Relaxed structures: IrRhGe4

Films of IrRhGe4 with (110) faces were cut to different thicknesses. Each has the bulk's composition, and bare surfaces. The in-plane lattice was held at the bulk's, and all atoms relaxed.

The (110) surface of IrRhGe4 (I41/amd), 4.2 Å film, relaxed in r2SCAN:
12
Lattice="7.2447 0.0028 0 -2.4605 6.8141 0 0 0 15.0911" pbc="T T F"
Rh -1.845 5.111 6.433
Ge 2.918 4.348 6.535
Ge 0.636 5.876 6.535
Ge 0.7 0.743 6.61
Ge 5.314 2.667 6.61
Ir 3.007 1.705 6.683
Ir -0.615 1.704 8.408
Ge 4.323 0.744 8.481
Ge 1.692 2.666 8.481
Ge -0.704 4.347 8.556
Ge 4.258 5.877 8.556
Rh 1.777 5.112 8.658

The (110) surface of IrRhGe4 (I41/amd), 4.2 Å film, relaxed in PBEsol:
12
Lattice="7.2291 -0.0001 0 -2.4579 6.7984 0 0 0 15.0911" pbc="T T F"
Ge 2.929 4.322 6.54
Rh -1.843 5.099 6.451
Ge 0.613 5.876 6.54
Ge 0.698 0.742 6.597
Ge 5.302 2.657 6.597
Ir 3 1.7 6.688
Ir -0.614 1.7 8.403
Ge 4.313 0.742 8.494
Ge 1.687 2.657 8.494
Ge -0.685 4.322 8.551
Rh 1.771 5.099 8.64
Ge 4.227 5.876 8.551

The (110) surface of IrRhGe4 (I41/amd), 4.2 Å film, relaxed in r2SCAN+SOC:
12
Lattice="7.2469 -0.0017 0 -2.4654 6.8146 0 0 0 15.0911" pbc="T T F"
Rh -1.849 5.111 6.437
Ge 2.921 4.338 6.539
Ge 0.628 5.882 6.539
Ge 0.7 0.746 6.606
Ge 5.314 2.66 6.606
Ir 3.007 1.703 6.683
Ir -0.616 1.704 8.408
Ge 4.324 0.745 8.485
Ge 1.691 2.661 8.485
Ge -0.703 4.339 8.552
Ge 4.251 5.881 8.552
Rh 1.774 5.11 8.654

The (110) surface of IrRhGe4 (I41/amd), 6.2 Å film, relaxed in r2SCAN:
18
Lattice="7.2447 0.0028 0 -2.4605 6.8141 0 0 0 17.1674" pbc="T T F"
Ge 2.982 4.242 6.484
Rh -1.845 5.111 6.531
Ge 0.572 5.982 6.484
Ge 0.666 0.817 6.565
Ge 5.349 2.593 6.565
Ir 3.007 1.705 6.696
Ge -0.61 4.284 8.508
Ge 4.163 5.94 8.508
Ir -0.615 1.704 8.584
Rh 1.777 5.112 8.584
Ge 4.205 0.824 8.66
Ge 1.81 2.586 8.66
Ir -1.845 5.111 10.471
Ge 0.654 0.8 10.602
Rh 3.007 1.705 10.637
Ge 5.36 2.609 10.602
Ge 3.005 4.274 10.684
Ge 0.549 5.95 10.684

The (110) surface of IrRhGe4 (I41/amd), 6.2 Å film, relaxed in PBEsol:
18
Lattice="7.2291 -0.0001 0 -2.4579 6.7984 0 0 0 17.1674" pbc="T T F"
Ge 2.981 4.233 6.493
Rh -1.843 5.099 6.549
Ge 0.562 5.964 6.493
Ge 0.662 0.812 6.568
Ge 5.338 2.587 6.568
Ir 3 1.7 6.682
Ge -0.608 4.274 8.519
Ge 4.151 5.923 8.519
Ge 4.195 0.818 8.649
Ir -0.614 1.7 8.584
Ge 1.805 2.581 8.649
Rh 1.771 5.099 8.584
Ir -1.843 5.099 10.486
Ge 0.655 0.801 10.6
Rh 3 1.7 10.618
Ge 5.346 2.598 10.6
Ge 2.996 4.256 10.674
Ge 0.546 5.942 10.674

The (110) surface of IrRhGe4 (I41/amd), 6.2 Å film, relaxed in r2SCAN+SOC:
18
Lattice="7.2469 -0.0017 0 -2.4654 6.8146 0 0 0 17.1674" pbc="T T F"
Ge 2.979 4.239 6.478
Rh -1.849 5.111 6.535
Ge 0.57 5.981 6.478
Ge 0.672 0.813 6.574
Ge 5.342 2.593 6.574
Ir 3.007 1.703 6.69
Ge -0.612 4.287 8.511
Ge 4.16 5.933 8.511
Ir -0.616 1.704 8.584
Rh 1.774 5.11 8.584
Ge 4.203 0.819 8.656
Ge 1.812 2.586 8.656
Ir -1.849 5.111 10.478
Ge 0.66 0.795 10.593
Rh 3.007 1.703 10.632
Ge 5.355 2.611 10.593
Ge 3.003 4.274 10.69
Ge 0.546 5.947 10.69

The (110) surface of IrRhGe4 (I41/amd), 8.3 Å film, relaxed in r2SCAN:
24
Lattice="7.2447 0.0028 0 -2.4605 6.8141 0 0 0 19.2438" pbc="T T F"
Ge 2.953 4.277 6.471
Rh -1.845 5.111 6.548
Ge 0.6 5.947 6.471
Ge 0.704 0.779 6.596
Ir 3.007 1.705 6.583
Ge 5.311 2.631 6.596
Ge 4.227 0.815 8.549
Ir -0.615 1.704 8.5
Ge 1.787 2.595 8.549
Ge -0.63 4.295 8.554
Rh 1.777 5.112 8.643
Ge 4.184 5.929 8.554
Rh 3.007 1.705 10.601
Ge 0.6 0.888 10.689
Ge 5.414 2.522 10.689
Ge 2.997 4.222 10.695
Ir -1.845 5.111 10.744
Ge 0.557 6.002 10.695
Ge -0.526 4.186 12.648
Ge 4.08 6.038 12.648
Rh -0.615 1.704 12.696
Ir 1.777 5.112 12.661
Ge 4.184 0.87 12.773
Ge 1.831 2.54 12.773

The (110) surface of IrRhGe4 (I41/amd), 8.3 Å film, relaxed in PBEsol:
24
Lattice="7.2291 -0.0001 0 -2.4579 6.7984 0 0 0 19.2438" pbc="T T F"
Ge 2.969 4.254 6.489
Ge 0.573 5.943 6.489
Ge 0.692 0.782 6.591
Ir 3 1.7 6.6
Ge 5.309 2.617 6.591
Rh -1.843 5.099 6.562
Ir -0.614 1.7 8.522
Ge 4.216 0.816 8.57
Ge 1.784 2.583 8.57
Ge -0.629 4.28 8.561
Rh 1.771 5.099 8.619
Ge 4.172 5.918 8.561
Rh 3 1.7 10.625
Ge 0.6 0.881 10.683
Ge 5.401 2.518 10.683
Ge 2.987 4.215 10.674
Ir -1.843 5.099 10.722
Ge 0.556 5.982 10.674
Ir 1.771 5.099 12.644
Rh -0.614 1.7 12.681
Ge -0.537 4.181 12.653
Ge 4.08 6.017 12.653
Ge 4.198 0.855 12.755
Ge 1.802 2.544 12.755

The (110) surface of IrRhGe4 (I41/amd), 8.3 Å film, relaxed in r2SCAN+SOC:
24
Lattice="7.2469 -0.0017 0 -2.4654 6.8146 0 0 0 19.2438" pbc="T T F"
Ge 2.954 4.273 6.469
Rh -1.849 5.111 6.549
Ge 0.595 5.948 6.469
Ge 0.707 0.778 6.603
Ir 3.007 1.703 6.584
Ge 5.307 2.627 6.603
Ir -0.616 1.704 8.502
Ge 4.228 0.812 8.552
Ge 1.787 2.594 8.552
Ge -0.632 4.296 8.557
Rh 1.774 5.11 8.641
Ge 4.181 5.924 8.557
Rh 3.007 1.703 10.603
Ge 0.6 0.889 10.687
Ge 5.414 2.517 10.687
Ge 2.995 4.219 10.692
Ir -1.849 5.111 10.741
Ge 0.554 6.001 10.692
Ge -0.526 4.185 12.641
Ge 4.075 6.035 12.641
Rh -0.616 1.704 12.695
Ir 1.774 5.11 12.659
Ge 4.186 0.865 12.775
Ge 1.828 2.54 12.775
